Relaxed structures: PbZnSSe

In PbZnSSe, every Zn atom was replaced by Be, Mg, Cd or Hg. Each began in the structure of PbZnSSe, and the atoms and the lattice relaxed within its symmetry.

PbZnSSe (Pmm2), unstable to distortion according to a learned potential, relaxed in PBE (CP2K):
{"group": "Pmm2", "cell": {"a": 4.122, "b": 4.354, "c": 6.538}, "sites": [["Pb", "1c", 0.5, 0, 0.7636], ["S", "1d", 0.5, 0.5, 0.0536], ["Se", "1a", 0, 0, 0.4417], ["Zn", "1b", 0, 0.5, 0.2411]]}

PbBeSSe (Pmm2), unstable to distortion according to a learned potential, relaxed in r2SCAN (VASP):
{"group": "Pmm2", "cell": {"a": 3.772, "b": 3.976, "c": 6.515}, "sites": [["Be", "1b", 0, 0.5, 0.239], ["Pb", "1c", 0.5, 0, 0.7614], ["S", "1d", 0.5, 0.5, 0.0769], ["Se", "1a", 0, 0, 0.4226]]}

PbHgSSe (Pmm2), unstable to distortion according to a learned potential, relaxed in r2SCAN (VASP):
{"group": "Pmm2", "cell": {"a": 4.402, "b": 4.606, "c": 6.424}, "sites": [["Hg", "1b", 0, 0.5, 0.2405], ["Pb", "1c", 0.5, 0, 0.7664], ["S", "1d", 0.5, 0.5, 0.0292], ["Se", "1a", 0, 0, 0.4639]]}

PbHgSSe (Pmm2), unstable to distortion according to a learned potential, relaxed in PBE (CP2K):
{"group": "Pmm2", "cell": {"a": 4.469, "b": 4.663, "c": 6.475}, "sites": [["Hg", "1b", 0, 0.5, 0.2402], ["Pb", "1c", 0.5, 0, 0.766], ["S", "1d", 0.5, 0.5, 0.0288], ["Se", "1a", 0, 0, 0.465]]}

PbCdSSe (Pmm2), held on the lattice of PbZnSSe, relaxed in r2SCAN (VASP):
{"group": "Pmm2", "cell": {"a": 4.066, "b": 4.262, "c": 6.521}, "sites": [["Cd", "1b", 0, 0.5, 0.2429], ["Pb", "1c", 0.5, 0, 0.7654], ["S", "1d", 0.5, 0.5, 0.0286], ["Se", "1a", 0, 0, 0.463]]}

PbCdSSe (Pmm2), held on the lattice of PbZnSSe, relaxed in PBEsol (GPAW):
{"group": "Pmm2", "cell": {"a": 4.032, "b": 4.235, "c": 6.459}, "sites": [["Cd", "1b", 0, 0.5, 0.2427], ["Pb", "1c", 0.5, 0, 0.766], ["S", "1d", 0.5, 0.5, 0.0292], ["Se", "1a", 0, 0, 0.4621]]}
